Fe3CoPdNi7 (Pmm2)

The starting structure is that of Ni3Fe (Pm-3m), with 1/9 of the Ni replaced by Pd and 1/9 of the Ni replaced by Co in one ordered arrangement.

How was it computed?
The geometry is from PBEsol (VASP, 450 eV cutoff) under symmetry constraints. Values from the machine-learned potential PET-OMat-S follow a separate relaxation.

Computing times, on virtual CPUs of a shared server
Method | k-points | One run
PBEsol (VASP) | 10×10×3 | 4.6 min on 16 CPUs
PET-OMat-S | n/a | under 1 s on 1 CPU
One run is the wall time to compute the 12-atom cell from scratch, at fixed geometry with those k-points, plus any analysis of its bands, orbitals and charges, which differs between methods.

The density of states is a broadened average over interpolated bands, and can be 20% or more from the value at the Fermi level itself. The spins were started parallel, and another order may lie lower.

What does the calculation predict?
Property | PBEsol | PET-OMat-S
Formation energy (eV/atom) | −0.055 | −0.065
Spin moment per atom (μB) | 1.25 | n/a
Volume per atom (Å³) | 11.00 | 11.41
Bulk modulus (GPa) | n/a | 131
Density of states within 0.4 eV of E_F (states/eV per atom) | 0.83 | n/a

It has no band gap in PBEsol. Local-orbital PBEsol in the program CP2K has no result, as it didn't converge within the allowed steps.

What is known of its stability?
At 0 K, PET-OMat-S finds no imaginary vibration in a supercell of 48 atoms.

Where are the atoms?
The crystal is orthorhombic (Pmm2). Its primitive cell in POSCAR format:
Fe3CoPdNi7
1.0
0 3.5669 0
3.5269 0 0
0 0 -10.4897
Fe Co Ni Pd
3 1 7 1
Direct
0 0 0.002
0 0 0.3294
0 0 0.6696
0 0.5 0.8425
0 0.5 0.1667
0.5 0.5 0.0035
0.5 0 0.1663
0 0.5 0.4911
0.5 0.5 0.3292
0.5 0 0.4911
0.5 0 0.842
0.5 0.5 0.6666